Relaxed structures: Sn2Si6C7Ge

One point defect at a time was put into Sn2Si6C7Ge: C vacancy (site 4 of 7); Si vacancy (site 3 of 6); Sn vacancy (site 2 of 2). The perfect cell has 32 atoms. Its lattice was held, and the atoms relaxed.

A neutral C vacancy (site 4 of 7) in Sn2Si6C7Ge (Cm), 32-atom cell, relaxed in r2SCAN:
31
Lattice="0 -6.547 0 -1.4941 3.2735 5.5539 -9.7676 1.6367 -5.5105" pbc="T T T"
C -9.612 -4.925 -5.413
C -9.6 -1.61 -5.417
Si -9.492 -3.267 -4.365
Si -9.246 0.007 -4.35
C -7.258 0.008 -3.81
Si -7.39 -3.263 -3.434
Sn -4.32 -4.893 -2.029
Sn -4.392 -1.705 -2.026
Si -6.994 0.013 -1.955
Si -10.373 -1.652 -1.716
Si -10.349 1.675 -1.711
Ge -8.105 -1.919 -1.265
Ge -8.062 1.975 -1.269
C -5.324 -0.009 -1.164
C -5.263 -3.32 -1.068
Sn -1.961 -3.259 -0.378
Sn -1.962 -0.025 -0.383
Si -5.079 -3.282 0.726
Si -5.168 -0.013 0.722
Si -7.811 -1.784 1.079
Si -7.807 1.798 1.075
C -3.313 -0.007 1.338
C -3.252 -3.265 1.38
C -5.961 -1.673 1.363
C -5.96 1.653 1.367
Si -2.773 -1.636 2.301
Si -2.851 1.638 2.299
C -0.837 -1.621 2.732
C -1.001 1.637 2.714
C -3.693 -1.643 3.899
C -3.787 1.633 3.881

A neutral C vacancy (site 4 of 7) in Sn2Si6C7Ge (Cm), 32-atom cell, relaxed in PBEsol:
31
Lattice="0 -6.4992 0 -1.4901 3.2496 5.5586 -9.7592 1.6248 -5.52" pbc="T T T"
C -9.597 -4.887 -5.422
Si -9.473 -3.243 -4.364
Si -9.231 0.008 -4.352
C -7.266 0.011 -3.816
Si -7.373 -3.236 -3.4
Sn -4.31 -4.86 -2.041
Sn -4.392 -1.7 -2.034
Si -6.988 0.018 -1.962
Si -10.369 -1.636 -1.723
Si -10.338 1.663 -1.718
Ge -8.097 -1.905 -1.262
Ge -8.045 1.976 -1.264
C -5.318 -0.01 -1.168
C -5.303 -3.306 -1.084
Sn -1.945 -3.237 -0.377
Sn -1.955 -0.027 -0.381
C -11.071 1.65 0.133
Si -5.079 -3.261 0.72
Si -5.162 -0.014 0.718
Si -7.808 -1.76 1.081
Si -7.805 1.779 1.08
C -3.309 -0.008 1.331
C -3.249 -3.242 1.365
C -5.954 -1.662 1.36
C -5.953 1.638 1.367
Si -2.763 -1.623 2.293
Si -2.848 1.623 2.292
C -0.831 -1.608 2.728
C -0.997 1.627 2.716
C -3.683 -1.633 3.895
C -3.784 1.618 3.879

A neutral Si vacancy (site 3 of 6) in Sn2Si6C7Ge (Cm), 32-atom cell, relaxed in r2SCAN (doubtful: the cell, or its vacuum, may be too small for this result):
31
Lattice="0 -6.547 0 -1.4941 3.2735 5.5539 -9.7676 1.6367 -5.5105" pbc="T T T"
Si -9.165 0.003 -4.181
C -6.99 -3.277 -3.763
C -7.251 0 -3.75
Sn -4.236 -4.913 -2.073
Sn -4.353 -1.639 -2.111
Si -6.898 -3.297 -1.996
Si -10.43 -1.809 -1.961
Si -10.444 1.809 -1.966
Si -6.99 0.019 -1.928
C -5.278 -3.296 -1.152
C -5.323 0.016 -1.183
Ge -8.309 -1.694 -1.096
Ge -8.345 1.69 -1.091
Sn -1.893 -3.231 -0.379
Sn -1.891 -0.035 -0.374
C -11.142 2.496 -0.241
C -11.137 4.055 -0.244
Si -5.143 -3.267 0.702
Si -5.183 -0.01 0.695
Si -7.915 -1.619 1.146
Si -7.923 1.613 1.137
C -3.32 -3.253 1.299
C -6.01 -1.666 1.323
C -3.345 -0.016 1.291
C -6.022 1.662 1.292
Si -2.797 -1.636 2.238
Si -2.877 1.64 2.222
C -1.067 1.637 2.484
C -0.9 -1.635 2.696
C -3.832 1.644 3.822
C -3.63 -1.635 3.904

A neutral Si vacancy (site 3 of 6) in Sn2Si6C7Ge (Cm), 32-atom cell, relaxed in PBEsol (doubtful: the cell, or its vacuum, may be too small for this result):
31
Lattice="0 -6.4992 0 -1.4901 3.2496 5.5586 -9.7592 1.6248 -5.52" pbc="T T T"
Si -9.151 0.006 -4.184
C -7.009 -3.254 -3.765
C -7.249 0 -3.746
Sn -4.22 -4.878 -2.079
Sn -4.344 -1.627 -2.112
Si -6.881 -3.28 -1.997
Si -10.428 -1.793 -1.995
Si -10.446 1.79 -1.998
Si -6.982 0.025 -1.921
C -5.313 0.019 -1.179
C -5.265 -3.275 -1.148
Ge -8.318 -1.692 -1.09
Ge -8.361 1.688 -1.078
Sn -1.883 -3.21 -0.369
Sn -1.88 -0.028 -0.363
C -11.12 2.485 -0.262
C -11.115 4.02 -0.266
Si -5.135 -3.244 0.705
Si -5.181 -0.01 0.698
Si -7.909 -1.612 1.156
Si -7.918 1.605 1.152
C -3.316 -3.23 1.298
C -6.007 -1.654 1.326
C -3.345 -0.015 1.289
C -6.016 1.649 1.296
Si -2.791 -1.623 2.232
Si -2.877 1.627 2.222
C -1.059 -4.876 2.449
C -0.893 -1.624 2.679
C -3.819 1.634 3.831
C -3.612 -1.622 3.904

A neutral Sn vacancy (site 2 of 2) in Sn2Si6C7Ge (Cm), 32-atom cell, relaxed in r2SCAN:
31
Lattice="0 -6.547 0 -1.4941 3.2735 5.5539 -9.7676 1.6367 -5.5105" pbc="T T T"
Si -9.301 -3.248 -4.424
Si -9.292 -0.026 -4.435
C -7.294 0.005 -3.852
C -7.308 -3.276 -3.821
Sn -4.219 -4.872 -2.077
Sn -4.227 -1.674 -2.075
Si -6.96 -3.292 -1.995
Si -6.933 0.018 -2.035
Si -10.41 -1.633 -1.813
Si -10.519 1.635 -1.754
C -5.302 -3.278 -1.168
C -5.273 0.004 -1.236
Ge -8.248 -1.617 -1.136
Ge -8.314 1.617 -1.139
Sn -1.886 -0.004 -0.444
C -11.059 -1.636 0.099
C -10.992 1.634 0.108
Si -5.214 -3.273 0.738
Si -5.193 0.001 0.653
Si -7.952 -1.621 1.104
Si -7.957 1.623 1.095
C -3.316 0.002 1.209
C -6.068 -1.612 1.322
C -6.07 1.615 1.323
C -3.451 -3.271 1.465
Si -2.764 -1.622 2.145
Si -2.77 1.624 2.152
C -0.898 -4.911 2.628
C -0.894 -1.634 2.619
C -3.648 -1.65 3.755
C -3.654 1.638 3.764

A neutral Sn vacancy (site 2 of 2) in Sn2Si6C7Ge (Cm), 32-atom cell, relaxed in PBEsol:
31
Lattice="0 -6.4992 0 -1.4901 3.2496 5.5586 -9.7592 1.6248 -5.52" pbc="T T T"
Si -9.283 -3.232 -4.43
Si -9.274 -0.018 -4.437
C -7.321 -3.255 -3.812
C -7.301 0.006 -3.85
Sn -4.194 -4.831 -2.082
Sn -4.21 -1.667 -2.081
Si -6.951 -3.279 -1.987
Si -6.913 0.029 -2.036
Si -10.413 -1.622 -1.833
Si -10.549 1.62 -1.78
C -5.295 -3.257 -1.167
C -5.253 0.006 -1.236
Ge -8.252 -1.597 -1.13
Ge -8.345 1.597 -1.122
Sn -1.878 -0.002 -0.458
C -11.036 -1.626 0.085
C -10.947 1.624 0.097
Si -5.209 -3.25 0.736
Si -5.182 0.001 0.653
Si -7.951 -1.608 1.114
Si -7.959 1.609 1.112
C -3.307 0.002 1.195
C -6.065 -1.6 1.323
C -6.07 1.601 1.322
C -3.456 -3.25 1.459
Si -2.768 -1.614 2.133
Si -2.77 1.615 2.138
C -0.896 -4.877 2.612
C -0.895 -1.624 2.601
C -3.613 -1.582 3.775
C -3.627 1.582 3.775
